Relaxed structures: TaVS5

Hydrostatic pressure was applied to TaVS5. The atoms and the lattice relaxed at each pressure.

TaVS5 (Pm), at 6 GPa, relaxed in PBEsol (GPAW):
{"group": "Pm", "cell": {"a": 4.522, "b": 3.702, "c": 7.319, "beta": 92.85}, "sites": [["S", "1a", 0.2551, 0, 0.0872], ["S", "1a", 0.4947, 0, 0.5046], ["S", "1a", 0.7297, 0, 0.8942], ["S", "1b", 0.022, 0.5, 0.672], ["S", "1b", 0.9976, 0.5, 0.3482], ["Ta", "1a", 0.7405, 0, 0.2278], ["V", "1a", 0.2604, 0, 0.7661]]}

TaVS5 (Pm), at 9 GPa, relaxed in PBEsol (GPAW):
{"group": "Pm", "cell": {"a": 4.509, "b": 3.442, "c": 7.367, "beta": 91.7}, "sites": [["S", "1a", 0.2514, 0, 0.086], ["S", "1a", 0.5025, 0, 0.5086], ["S", "1a", 0.73, 0, 0.8961], ["S", "1b", 0.0232, 0.5, 0.3582], ["S", "1b", 0.9972, 0.5, 0.656], ["Ta", "1a", 0.7378, 0, 0.2256], ["V", "1a", 0.2579, 0, 0.7695]]}

TaVS5 (Pm), at 12 GPa, relaxed in PBEsol (GPAW):
{"group": "Pm", "cell": {"a": 4.497, "b": 3.221, "c": 7.434, "beta": 90.41}, "sites": [["S", "1a", 0.2471, 0, 0.0839], ["S", "1a", 0.5058, 0, 0.5126], ["S", "1a", 0.7304, 0, 0.8976], ["S", "1b", 0.0434, 0.5, 0.3629], ["S", "1b", 0.9817, 0.5, 0.6467], ["Ta", "1a", 0.7354, 0, 0.2233], ["V", "1a", 0.2562, 0, 0.7729]]}
